ZrMnIrGe (F-43m)

ZrMnIrGe was modelled from TiMnIrGe (F-43m) by replacing Ti by Zr.

r2SCAN: meta-GGA DFT (our DFT code), gave the structure
HSE06: hybrid DFT (our DFT code), relaxed for itself
PBEsol: plane-wave DFT (our DFT code), relaxed for itself

Computing times, on virtual CPUs of a shared AMD EPYC server
Method | k-points | One run
r2SCAN (our DFT code) | 9×9×9 | 31 s on 1 CPU
r2SCAN (VASP) | 9×9×9 | not given
PBEsol (our DFT code) | 9×9×9 | 21 s on 1 CPU
MS2 (GPAW) | 9×9×9 | not given
HSE06 (our DFT code) | 9×9×9 | 44 s on 4 CPUs
HISS (our DFT code) | 4×4×4 | 35 s on 1 CPU
RPA@r2SCAN (VASP) | n/a | not given
One run is the wall time to compute the 4-atom cell from scratch, at fixed geometry with those k-points, plus any analysis of its bands, orbitals and charges, which differs between methods. Semilocal runs correct the energies, forces and stresses of HISS (our DFT code) for a coarse k-mesh, and a single run's time leaves them out. The RPA's time for a cell covers about twenty starts of its program, on the primitive cell and several k-meshes, which count as one run.

The properties listed below are for a state with no moment on Mn. Spin-orbit coupling is left out of the properties listed below, though the crystal holds Ir. The formation energy's elemental references include antiferromagnetic fcc Mn.

data_ZrMnIrGe
_symmetry_space_group_name_H-M 'F-43m'
_symmetry_Int_Tables_number 216
_cell_length_a 6.194
_cell_length_b 6.194
_cell_length_c 6.194
_cell_angle_alpha 90
_cell_angle_beta 90
_cell_angle_gamma 90
loop_
_atom_site_label
_atom_site_fract_x
_atom_site_fract_y
_atom_site_fract_z
Zr1 0 0 0
Mn1 0.25 0.25 0.25
Ge1 0 0 0.5
Ir1 0.25 0.25 0.75

Property | r2SCAN | HSE06 | PBEsol
Band gap (eV) | 0.79 | 1.51 | 0.34
Formation energy (eV/atom) | −0.368 | −0.273 | −0.426
Volume per atom (Å³) | 14.85 | 14.79 | 14.57
Bulk modulus (GPa) | 211 | 214 | 218
Harmonic-mean hole mass (m_e) | 0.31 | n/a | 0.25
Shear modulus (GPa) | 86 | 106 | 77

In r2SCAN the gap is nearly direct.

At 0 K, PBEsol finds no imaginary vibration at the zone centre, though the machine-learned potential MACE-MPA-0+D3(BJ) finds it unstable against strain. The RPA's numerical error is about 5 meV per atom in a crystal with a clear gap and 15 in one without, or at times three times that, so it doesn't resolve smaller differences. Its formation energies count from magnetic elements whose own energies can be 0.1 to 0.2 eV per atom off. In RPA@r2SCAN (VASP), at the r2SCAN geometry, this crystal's formation energy from the elements is −0.438 eV/atom.